Relaxed structures: FePtNi

In FePtNi, a fraction x of the Ni atoms was replaced by Pd. Every composition used one cell of 12 atoms with 4 of these sites, and the atoms and the lattice relaxed.

FePtNi (P1), spin-polarized, relaxed in PBE:
12
Lattice="1.58 2.6892 -4.2428 -1.578 2.6905 4.2444 5.3042 -1.3417 4.1652" pbc="T T T"
Pt 2.61 2.691 -0.742
Ni 4.343 1.347 0.757
Ni 1.831 1.346 1.39
Ni 1.832 4.036 1.391
Fe 3.485 0.002 2.741
Fe 3.486 2.692 2.742
Pt 1.031 2.691 3.502
Pt 5.226 1.347 4.139
Pt 5.227 4.037 4.14
Ni 2.764 1.348 5.001
Fe 4.515 0.003 6.257
Fe 4.516 2.693 6.257

FePtPd (P1), spin-polarized, relaxed in PBE:
12
Lattice="1.7932 2.7832 -4.2755 -1.7903 2.7809 4.2753 5.6571 -1.3882 4.0632" pbc="T T T"
Pt 2.815 2.784 -0.791
Pd 4.767 1.394 0.861
Pd 1.89 1.392 1.321
Pd 1.892 4.175 1.321
Fe -0.661 1.39 2.028
Fe -0.659 4.172 2.028
Fe 3.541 0.002 2.844
Fe 3.543 2.784 2.844
Pt 1.023 2.783 3.485
Pt 5.521 1.393 3.789
Pd 2.976 1.393 5.136
Pt 3.729 1.392 8.064
